Relaxed structures: Sr3Cu2Fe2As4

One point defect at a time was put into Sr3Cu2Fe2As4: As-on-Fe antisite; Sr vacancy (next to 6 As, 3 Cu and 3 Fe). The perfect cell has 33 atoms. Its lattice was held, and the atoms relaxed.

Sr3Cu2Fe2As4 (P-3m1), spin-polarized, relaxed in r2SCAN:
{"group": "P-3m1", "cell": {"a": 4.162, "c": 16.063}, "sites": [["As", "2d", "1/3", "2/3", 0.3966], ["As", "2d", "1/3", "2/3", 0.8648], ["Cu", "2d", "1/3", "2/3", 0.1368], ["Fe", "2d", "1/3", "2/3", 0.5484], ["Sr", "1a", 0, 0, 0], ["Sr", "2c", 0, 0, 0.2733]]}

A neutral As-on-Fe antisite in Sr3Cu2Fe2As4 (P-3m1), 33-atom cell, spin-polarized, relaxed in r2SCAN:
{"group": "P31m", "cell": {"a": 7.209, "c": 16.063}, "sites": [["As", "1a", 0, 0, 0.3817], ["As", "1a", 0, 0, 0.5402], ["As", "1a", 0, 0, 0.8663], ["As", "2b", "1/3", "2/3", 0.3975], ["As", "2b", "1/3", "2/3", 0.8646], ["As", "3c", 0, 0.6304, 0.6056], ["As", "3c", 0, 0.667, 0.1342], ["Cu", "1a", 0, 0, 0.139], ["Cu", "2b", "1/3", "2/3", 0.1358], ["Cu", "3c", 0, 0.6648, 0.8642], ["Fe", "2b", "1/3", "2/3", 0.5482], ["Fe", "3c", 0, 0.6765, 0.4541], ["Sr", "3c", 0, 0.3222, 0.7297], ["Sr", "3c", 0, 0.3326, 0.0006], ["Sr", "3c", 0, 0.3404, 0.2718]]}

A neutral As-on-Fe antisite in Sr3Cu2Fe2As4 (P-3m1), 33-atom cell, spin-polarized, relaxed in PBEsol:
{"group": "P31m", "cell": {"a": 7.065, "c": 15.733}, "sites": [["As", "1a", 0, 0, 0.3805], ["As", "1a", 0, 0, 0.5388], ["As", "1a", 0, 0, 0.8641], ["As", "2b", "1/3", "2/3", 0.41], ["As", "2b", "1/3", "2/3", 0.8625], ["As", "3c", 0, 0.6186, 0.5961], ["As", "3c", 0, 0.6674, 0.137], ["Cu", "1a", 0, 0, 0.1445], ["Cu", "2b", "1/3", "2/3", 0.139], ["Cu", "3c", 0, 0.6652, 0.8603], ["Fe", "2b", "1/3", "2/3", 0.5519], ["Fe", "3c", 0, 0.6868, 0.4532], ["Sr", "3c", 0, 0.3219, 0.7244], ["Sr", "3c", 0, 0.3324, 0.0005], ["Sr", "3c", 0, 0.3457, 0.2769]]}

A neutral Sr vacancy (next to 6 As, 3 Cu and 3 Fe) in Sr3Cu2Fe2As4 (P-3m1), 33-atom cell, spin-polarized, relaxed in r2SCAN:
{"group": "P31m", "cell": {"a": 7.209, "c": 16.063}, "sites": [["As", "3c", 0, 0.3326, 0.1374], ["As", "3c", 0, 0.3486, 0.6001], ["As", "3c", 0, 0.6533, 0.3973], ["As", "3c", 0, 0.6649, 0.8669], ["Cu", "3c", 0, 0.3294, 0.8632], ["Cu", "3c", 0, 0.6669, 0.1375], ["Fe", "3c", 0, 0.3055, 0.4523], ["Fe", "3c", 0, 0.6955, 0.5465], ["Sr", "1a", 0, 0, 0.2745], ["Sr", "1a", 0, 0, 0.9979], ["Sr", "2b", "1/3", "2/3", 0.2711], ["Sr", "2b", "1/3", "2/3", 0.7306], ["Sr", "2b", "1/3", "2/3", 0.9996]]}

A neutral Sr vacancy (next to 6 As, 3 Cu and 3 Fe) in Sr3Cu2Fe2As4 (P-3m1), 33-atom cell, spin-polarized, relaxed in PBEsol:
{"group": "P31m", "cell": {"a": 7.065, "c": 15.733}, "sites": [["As", "3c", 0, 0.3222, 0.5949], ["As", "3c", 0, 0.3331, 0.139], ["As", "3c", 0, 0.6648, 0.4055], ["As", "3c", 0, 0.6654, 0.8633], ["Cu", "3c", 0, 0.3303, 0.859], ["Cu", "3c", 0, 0.6668, 0.1402], ["Fe", "3c", 0, 0.3314, 0.451], ["Fe", "3c", 0, 0.6615, 0.5487], ["Sr", "1a", 0, 0, 0.2785], ["Sr", "1a", 0, 0, 0.9967], ["Sr", "2b", "1/3", "2/3", 0.278], ["Sr", "2b", "1/3", "2/3", 0.723], ["Sr", "2b", "1/3", "2/3", 0.9984]]}
